Relaxed structures: ScInAl2N4

In ScInAl2N4, one In atom in 4 was replaced by Ge, Sn or Pb. All runs used one cell of 32 atoms, in which the atoms and the lattice relaxed.

Ge substituting for In in ScInAl2N4 (I-4), 1 in 4, relaxed in r2SCAN (VASP):
{"group": "I-4", "cell": {"a": 6.604, "c": 18.15}, "sites": [["Al", "4e", 0, 0, 0.2483], ["Al", "4f", 0, 0.5, 0.0019], ["Al", "8g", 0.2463, 0.2497, 0.376], ["Ge", "2b", 0, 0, 0.5], ["In", "2a", 0, 0, 0], ["In", "2c", 0, 0.5, 0.25], ["In", "2d", 0, 0.5, 0.75], ["N", "8g", 0.017, 0.725, 0.0645], ["N", "8g", 0.0178, 0.2232, 0.3135], ["N", "8g", 0.019, 0.2274, 0.816], ["N", "8g", 0.0194, 0.7443, 0.5576], ["Sc", "8g", 0.2478, 0.2484, 0.6241]]}

Ge substituting for In in ScInAl2N4 (I-4), 1 in 4, relaxed in PBE (VASP):
{"group": "I-4", "cell": {"a": 6.647, "c": 18.312}, "sites": [["Al", "4e", 0, 0, 0.2486], ["Al", "4f", 0, 0.5, 0.0017], ["Al", "8g", 0.2467, 0.2497, 0.3759], ["Ge", "2b", 0, 0, 0.5], ["In", "2a", 0, 0, 0], ["In", "2c", 0, 0.5, 0.25], ["In", "2d", 0, 0.5, 0.75], ["N", "8g", 0.0159, 0.7248, 0.0648], ["N", "8g", 0.0166, 0.2232, 0.3139], ["N", "8g", 0.018, 0.2269, 0.8161], ["N", "8g", 0.0181, 0.7427, 0.5583], ["Sc", "8g", 0.2481, 0.2488, 0.6242]]}

Sn substituting for In in ScInAl2N4 (I-4), 1 in 4, relaxed in r2SCAN (VASP):
{"group": "I-4", "cell": {"a": 6.656, "c": 18.205}, "sites": [["Al", "4e", 0, 0, 0.2506], ["Al", "4f", 0, 0.5, 0.0011], ["Al", "8g", 0.2484, 0.75, 0.1256], ["In", "2a", 0, 0, 0], ["In", "2c", 0, 0.5, 0.25], ["In", "2d", 0, 0.5, 0.75], ["N", "8g", 0.0176, 0.2251, 0.3144], ["N", "8g", 0.0178, 0.7254, 0.0644], ["N", "8g", 0.0187, 0.7239, 0.5639], ["N", "8g", 0.019, 0.2242, 0.8135], ["Sc", "8g", 0.2482, 0.7509, 0.8743], ["Sn", "2b", 0, 0, 0.5]]}

Sn substituting for In in ScInAl2N4 (I-4), 1 in 4, relaxed in PBE (VASP):
{"group": "I-4", "cell": {"a": 6.697, "c": 18.368}, "sites": [["Al", "4e", 0, 0, 0.2507], ["Al", "4f", 0, 0.5, 0.0011], ["Al", "8g", 0.2485, 0.75, 0.1256], ["In", "2a", 0, 0, 0], ["In", "2c", 0, 0.5, 0.25], ["In", "2d", 0, 0.5, 0.75], ["N", "8g", 0.0164, 0.225, 0.3147], ["N", "8g", 0.0167, 0.7252, 0.0647], ["N", "8g", 0.0175, 0.7237, 0.5643], ["N", "8g", 0.018, 0.2239, 0.8138], ["Sc", "8g", 0.2479, 0.7512, 0.8742], ["Sn", "2b", 0, 0, 0.5]]}

Pb substituting for In in ScInAl2N4 (I-4), 1 in 4, spin-polarized, relaxed in r2SCAN (VASP):
{"group": "I-4", "cell": {"a": 6.686, "c": 18.193}, "sites": [["Al", "4e", 0, 0, 0.2521], ["Al", "4f", 0, 0.5, 0.5001], ["Al", "8g", 0.247, 0.7522, 0.1265], ["In", "2a", 0, 0, 0], ["In", "2c", 0, 0.5, 0.25], ["In", "2d", 0, 0.5, 0.75], ["N", "8g", 0.0175, 0.2269, 0.3149], ["N", "8g", 0.0182, 0.7254, 0.0639], ["N", "8g", 0.0188, 0.7107, 0.5688], ["N", "8g", 0.019, 0.2222, 0.8119], ["Pb", "2b", 0, 0, 0.5], ["Sc", "8g", 0.2461, 0.7519, 0.8737]]}

Pb substituting for In in ScInAl2N4 (I-4), 1 in 4, spin-polarized, relaxed in PBE (VASP):
{"group": "I-4", "cell": {"a": 6.724, "c": 18.36}, "sites": [["Al", "4e", 0, 0, 0.2521], ["Al", "4f", 0, 0.5, 0.5], ["Al", "8g", 0.2472, 0.7522, 0.1265], ["In", "2a", 0, 0, 0], ["In", "2c", 0, 0.5, 0.25], ["In", "2d", 0, 0.5, 0.75], ["N", "8g", 0.0164, 0.2267, 0.3152], ["N", "8g", 0.0172, 0.7252, 0.0642], ["N", "8g", 0.0176, 0.7108, 0.569], ["N", "8g", 0.018, 0.222, 0.8121], ["Pb", "2b", 0, 0, 0.5], ["Sc", "8g", 0.246, 0.7521, 0.8736]]}
